Relaxed structures: LaPdAl11

In LaPdAl11, one Pd atom in 4 was replaced by Co, Ni or Cu. All runs used one cell of 52 atoms, in which the atoms and the lattice relaxed.

LaPdAl11 (C2/m), relaxed in r2SCAN:
{"group": "C2/m", "cell": {"a": 5.22, "b": 12.782, "c": 7.197, "beta": 109.71}, "sites": [["Al", "2c", 0, 0, 0.5], ["Al", "4e", 0.25, 0.25, 0], ["Al", "8j", 0.1097, 0.3894, 0.2286], ["Al", "8j", 0.1724, 0.1778, 0.3565], ["La", "2a", 0, 0, 0], ["Pd", "2d", 0, 0.5, 0.5]]}

LaPdAl11 (C2/m), relaxed in PBEsol:
{"group": "C2/m", "cell": {"a": 5.23, "b": 12.716, "c": 7.209, "beta": 109.8}, "sites": [["Al", "2c", 0, 0, 0.5], ["Al", "4e", 0.25, 0.25, 0], ["Al", "8j", 0.1082, 0.3906, 0.226], ["Al", "8j", 0.1752, 0.177, 0.3565], ["La", "2a", 0, 0, 0], ["Pd", "2d", 0, 0.5, 0.5]]}

Co substituting for Pd in LaPdAl11 (C2/m), 1 in 4, relaxed in r2SCAN:
{"group": "C2/m", "cell": {"a": 16.866, "b": 12.735, "c": 10.394, "beta": 126.57}, "sites": [["Al", "2a", 0, 0, 0], ["Al", "2c", 0, 0, 0.5], ["Al", "4e", 0.25, 0.25, 0], ["Al", "4f", 0.25, 0.25, 0.5], ["Al", "4i", 0.0037, 0.5, 0.7468], ["Al", "8j", 0.0693, 0.3264, 0.6889], ["Al", "8j", 0.0715, 0.3233, 0.2007], ["Al", "8j", 0.0716, 0.1781, 0.9495], ["Al", "8j", 0.0719, 0.1783, 0.4487], ["Al", "8j", 0.1323, 0.3922, 0.5129], ["Al", "8j", 0.1349, 0.1117, 0.7619], ["Al", "8j", 0.135, 0.389, 0.012], ["Al", "8j", 0.1355, 0.1108, 0.2624], ["Al", "8j", 0.2494, 0.2505, 0.749], ["Co", "2d", 0, 0.5, 0.5], ["La", "4i", 0.2497, 0, 0.1244], ["La", "4i", 0.2499, 0, 0.6246], ["Pd", "2b", 0, 0.5, 0], ["Pd", "4i", 0.0004, 0, 0.251]]}

Co substituting for Pd in LaPdAl11 (C2/m), 1 in 4, relaxed in PBEsol:
{"group": "C2/m", "cell": {"a": 16.902, "b": 12.679, "c": 10.405, "beta": 126.64}, "sites": [["Al", "2a", 0, 0, 0], ["Al", "2c", 0, 0, 0.5], ["Al", "4e", 0.25, 0.25, 0], ["Al", "4f", 0.25, 0.25, 0.5], ["Al", "4i", 0.0041, 0.5, 0.7471], ["Al", "8j", 0.0694, 0.3269, 0.688], ["Al", "8j", 0.0715, 0.3242, 0.1994], ["Al", "8j", 0.0716, 0.1774, 0.9482], ["Al", "8j", 0.0718, 0.1774, 0.4472], ["Al", "8j", 0.1333, 0.393, 0.5138], ["Al", "8j", 0.1363, 0.1104, 0.7634], ["Al", "8j", 0.1364, 0.3901, 0.0137], ["Al", "8j", 0.1369, 0.1096, 0.2638], ["Al", "8j", 0.2493, 0.2505, 0.7489], ["Co", "2d", 0, 0.5, 0.5], ["La", "4i", 0.2497, 0, 0.1244], ["La", "4i", 0.2499, 0, 0.6245], ["Pd", "2b", 0, 0.5, 0], ["Pd", "4i", 0.0004, 0, 0.2509]]}

Ni substituting for Pd in LaPdAl11 (C2/m), 1 in 4, relaxed in r2SCAN:
{"group": "C2/m", "cell": {"a": 16.843, "b": 12.751, "c": 10.414, "beta": 126.54}, "sites": [["Al", "2a", 0, 0, 0], ["Al", "2c", 0, 0, 0.5], ["Al", "4e", 0.25, 0.25, 0], ["Al", "4f", 0.25, 0.25, 0.5], ["Al", "4i", 0.0031, 0.5, 0.7474], ["Al", "8j", 0.0706, 0.3247, 0.6935], ["Al", "8j", 0.0715, 0.3233, 0.2005], ["Al", "8j", 0.0716, 0.1782, 0.4493], ["Al", "8j", 0.0717, 0.1783, 0.9495], ["Al", "8j", 0.1327, 0.3916, 0.5129], ["Al", "8j", 0.1352, 0.1108, 0.2625], ["Al", "8j", 0.1355, 0.3894, 0.0129], ["Al", "8j", 0.1358, 0.111, 0.7626], ["Al", "8j", 0.2499, 0.2505, 0.7494], ["La", "4i", 0.2499, 0.5, 0.8746], ["La", "4i", 0.2499, 0.5, 0.376], ["Ni", "2d", 0, 0.5, 0.5], ["Pd", "2b", 0, 0.5, 0], ["Pd", "4i", 0.0009, 0, 0.7512]]}

Ni substituting for Pd in LaPdAl11 (C2/m), 1 in 4, relaxed in PBEsol:
{"group": "C2/m", "cell": {"a": 16.877, "b": 12.691, "c": 10.43, "beta": 126.61}, "sites": [["Al", "2a", 0, 0, 0], ["Al", "2c", 0, 0, 0.5], ["Al", "4e", 0.25, 0.25, 0], ["Al", "4f", 0.25, 0.25, 0.5], ["Al", "4i", 0.0032, 0.5, 0.7476], ["Al", "8j", 0.0706, 0.3254, 0.6923], ["Al", "8j", 0.0715, 0.3242, 0.1991], ["Al", "8j", 0.0716, 0.1772, 0.4477], ["Al", "8j", 0.0717, 0.1775, 0.9481], ["Al", "8j", 0.1338, 0.3924, 0.514], ["Al", "8j", 0.1367, 0.1095, 0.264], ["Al", "8j", 0.1368, 0.3905, 0.0143], ["Al", "8j", 0.1371, 0.1098, 0.7638], ["Al", "8j", 0.2499, 0.2505, 0.7494], ["La", "4i", 0.2499, 0.5, 0.8748], ["La", "4i", 0.2499, 0.5, 0.376], ["Ni", "2d", 0, 0.5, 0.5], ["Pd", "2b", 0, 0.5, 0], ["Pd", "4i", 0.0009, 0, 0.7513]]}

Cu substituting for Pd in LaPdAl11 (C2/m), 1 in 4, relaxed in r2SCAN:
{"group": "C2/m", "cell": {"a": 16.831, "b": 12.776, "c": 10.468, "beta": 126.71}, "sites": [["Al", "2a", 0, 0, 0], ["Al", "2c", 0, 0, 0.5], ["Al", "4e", 0.25, 0.25, 0], ["Al", "4f", 0.25, 0.25, 0.5], ["Al", "4i", 0.0014, 0.5, 0.7489], ["Al", "8j", 0.0715, 0.1778, 0.4497], ["Al", "8j", 0.0718, 0.3227, 0.1998], ["Al", "8j", 0.0719, 0.1781, 0.9492], ["Al", "8j", 0.0719, 0.3226, 0.6995], ["Al", "8j", 0.1339, 0.3903, 0.513], ["Al", "8j", 0.1355, 0.1103, 0.2631], ["Al", "8j", 0.1361, 0.3897, 0.0139], ["Al", "8j", 0.1363, 0.1104, 0.7629], ["Al", "8j", 0.2497, 0.2495, 0.2498], ["Cu", "2d", 0, 0.5, 0.5], ["La", "4i", 0.249, 0.5, 0.8736], ["La", "4i", 0.2496, 0.5, 0.3758], ["Pd", "2b", 0, 0.5, 0], ["Pd", "4i", 0.0017, 0, 0.7527]]}

Cu substituting for Pd in LaPdAl11 (C2/m), 1 in 4, relaxed in PBEsol:
{"group": "C2/m", "cell": {"a": 16.859, "b": 12.718, "c": 10.494, "beta": 126.83}, "sites": [["Al", "2a", 0, 0, 0], ["Al", "2c", 0, 0, 0.5], ["Al", "4e", 0.25, 0.25, 0], ["Al", "4f", 0.25, 0.25, 0.5], ["Al", "4i", 0.0012, 0.5, 0.7489], ["Al", "8j", 0.0715, 0.1769, 0.4482], ["Al", "8j", 0.0718, 0.3235, 0.1982], ["Al", "8j", 0.0718, 0.3234, 0.6984], ["Al", "8j", 0.0719, 0.1773, 0.9479], ["Al", "8j", 0.1353, 0.3914, 0.5144], ["Al", "8j", 0.137, 0.109, 0.2647], ["Al", "8j", 0.1374, 0.3909, 0.0153], ["Al", "8j", 0.1376, 0.1092, 0.7642], ["Al", "8j", 0.2497, 0.2495, 0.2498], ["Cu", "2d", 0, 0.5, 0.5], ["La", "4i", 0.2493, 0.5, 0.874], ["La", "4i", 0.2496, 0.5, 0.3756], ["Pd", "2b", 0, 0.5, 0], ["Pd", "4i", 0.0016, 0, 0.7526]]}
